Relaxed structures: Zr3PtNiAgAl3

The Ag and Pt atoms of Zr3PtNiAgAl3 were arranged in different patterns on the sites that they share. All patterns used one cell of 18 atoms with 4 of these sites, and the atoms and the lattice relaxed.

Zr3PtNiAgAl3 (P-62c), relaxed in PBEsol:
{"group": "P-62c", "cell": {"a": 6.754, "c": 7.781}, "sites": [["Ag", "2d", "1/3", "2/3", 0.75], ["Al", "6h", 0.0062, 0.7648, 0.25], ["Ni", "2a", 0, 0, 0], ["Pt", "2c", "1/3", "2/3", 0.25], ["Zr", "6g", 0, 0.4009, 0]]}

Zr3PtNiAgAl3 (P-62m), relaxed in PBEsol:
{"group": "P-62m", "cell": {"a": 6.926, "c": 7.426}, "sites": [["Ag", "2c", "1/3", "2/3", 0], ["Al", "3f", 0, 0.7638, 0], ["Al", "3g", 0, 0.7578, 0.5], ["Ni", "2e", 0, 0, 0.2541], ["Pt", "2d", "1/3", "2/3", 0.5], ["Zr", "6i", 0, 0.3956, 0.2596]]}
